Relaxed structures: TiGeSi

Films of TiGeSi were cut with (001), (010) or (110) faces. Each has the bulk's composition, and bare surfaces. Indices refer to the conventional cell of the ordered crystal (C2/c). The in-plane lattice was held at the bulk's, and all atoms relaxed.

The (110) surface of TiGeSi (C2/c), 7.6 Å film, relaxed in PBEsol (VASP):
12
Lattice="4.9493 -0.0001 0 -1.1968 4.6877 0 0 0 19.6308" pbc="T T F"
Ti 3.118 1.361 6.713
Ge 0.606 0.699 6.839
Si 1.952 3.558 7.628
Si -0.527 2.983 8.1
Ge 1.869 1.118 9.083
Ti 4.337 0.499 9.35
Ti 0.775 3.35 10.281
Ge 3.243 2.731 10.548
Si 0.689 0.866 11.531
Si 3.159 0.29 12.003
Ge -0.444 3.15 12.792
Ti 1.993 2.488 12.917
